Relaxed structures: Li2CdPd

In Li2CdPd, one Pd atom in 8 was replaced by Ga or Sb. All runs used one cell of 32 atoms, in which the atoms and the lattice relaxed.

Ga substituting for Pd in Li2CdPd (Fm-3m), 1 in 8, relaxed in PBEsol (GPAW):
{"group": "Fm-3m", "cell": {"a": 12.395}, "sites": [["Cd", "8c", 0.25, 0.25, 0.25], ["Cd", "24e", 0, 0, 0.2468], ["Ga", "4b", 0, 0, 0.5], ["Li", "32f", 0.1253, 0.1253, 0.1253], ["Li", "32f", 0.126, 0.126, 0.374], ["Pd", "4a", 0, 0, 0], ["Pd", "24d", 0, 0.25, 0.25]]}

Sb substituting for Pd in Li2CdPd (Fm-3m), 1 in 8, relaxed in r2SCAN (VASP):
{"group": "Fm-3m", "cell": {"a": 12.535}, "sites": [["Cd", "8c", 0.25, 0.25, 0.25], ["Cd", "24e", 0, 0, 0.2426], ["Li", "32f", 0.1264, 0.1264, 0.1264], ["Li", "32f", 0.1274, 0.1274, 0.3726], ["Pd", "4a", 0, 0, 0], ["Pd", "24d", 0, 0.25, 0.25], ["Sb", "4b", 0, 0, 0.5]]}

Sb substituting for Pd in Li2CdPd (Fm-3m), 1 in 8, relaxed in PBEsol (GPAW):
{"group": "Fm-3m", "cell": {"a": 12.466}, "sites": [["Cd", "8c", 0.25, 0.25, 0.25], ["Cd", "24e", 0, 0, 0.2434], ["Li", "32f", 0.1261, 0.1261, 0.1261], ["Li", "32f", 0.1273, 0.1273, 0.3727], ["Pd", "4a", 0, 0, 0], ["Pd", "24d", 0, 0.25, 0.25], ["Sb", "4b", 0, 0, 0.5]]}
